Relaxed structures: PtSe2

In PtSe2, one Se atom in 18 was replaced by Si or Sn. All runs used one cell of 27 atoms, in which the atoms and the lattice relaxed.

PtSe2 (P-3m1), relaxed in r2SCAN+D3(BJ) (VASP):
{"group": "P-3m1", "cell": {"a": 3.729, "c": 5.237}, "sites": [["Pt", "1a", 0, 0, 0], ["Se", "2d", "1/3", "2/3", 0.2476]]}

Si substituting for Se in PtSe2 (P-3m1), 1 in 18, relaxed in r2SCAN+D3(BJ) (VASP):
{"group": "R3m", "cell": {"a": 11.233, "c": 14.836}, "sites": [["Pt", "9b", 0.2182, 0.1091, 0.104], ["Pt", "9b", 0.2206, 0.1103, 0.7821], ["Pt", "9b", 0.2222, 0.4444, 0.1101], ["Se", "3a", 0, 0, 0.3581], ["Se", "3a", 0, 0, 0.6959], ["Se", "9b", 0.1047, 0.2094, 0.8739], ["Se", "9b", 0.1087, 0.2174, 0.191], ["Se", "9b", 0.1103, 0.2206, 0.5311], ["Se", "18c", 0.0028, 0.3349, 0.3579], ["Si", "3a", 0, 0, 0.0219]]}

Si substituting for Se in PtSe2 (P-3m1), 1 in 18, relaxed in rev-vdW-DF2 (VASP):
{"group": "R3m", "cell": {"a": 11.342, "c": 14.65}, "sites": [["Pt", "9b", 0.2185, 0.1093, 0.1055], ["Pt", "9b", 0.2208, 0.1104, 0.7807], ["Pt", "9b", 0.2221, 0.4442, 0.1103], ["Se", "3a", 0, 0, 0.3562], ["Se", "3a", 0, 0, 0.6922], ["Se", "9b", 0.1048, 0.2096, 0.8739], ["Se", "9b", 0.1091, 0.2182, 0.1941], ["Se", "9b", 0.1105, 0.221, 0.5326], ["Se", "18c", 0.0016, 0.3347, 0.3561], ["Si", "3a", 0, 0, 0.0233]]}

Sn substituting for Se in PtSe2 (P-3m1), 1 in 18, relaxed in r2SCAN+D3(BJ) (VASP):
{"group": "R3m", "cell": {"a": 11.255, "c": 15.303}, "sites": [["Pt", "9b", 0.2209, 0.1104, 0.4501], ["Pt", "9b", 0.2219, 0.4438, 0.4387], ["Pt", "9b", 0.2222, 0.1111, 0.1108], ["Se", "3a", 0, 0, 0.0279], ["Se", "3a", 0, 0, 0.3661], ["Se", "9b", 0.1058, 0.2115, 0.539], ["Se", "9b", 0.108, 0.216, 0.8547], ["Se", "9b", 0.11, 0.22, 0.1962], ["Se", "18c", 0.0047, 0.3353, 0.028], ["Sn", "3a", 0, 0, 0.6695]]}

Sn substituting for Se in PtSe2 (P-3m1), 1 in 18, relaxed in rev-vdW-DF2 (VASP):
{"group": "R3m", "cell": {"a": 11.378, "c": 14.993}, "sites": [["Pt", "9b", 0.2212, 0.1106, 0.4478], ["Pt", "9b", 0.2214, 0.4428, 0.4414], ["Pt", "9b", 0.2222, 0.4443, 0.7777], ["Se", "3a", 0, 0, 0.0255], ["Se", "3a", 0, 0, 0.3608], ["Se", "9b", 0.1059, 0.2117, 0.5382], ["Se", "9b", 0.1088, 0.2175, 0.859], ["Se", "9b", 0.1104, 0.2207, 0.1981], ["Se", "18c", 0.0026, 0.3349, 0.0257], ["Sn", "3a", 0, 0, 0.6728]]}
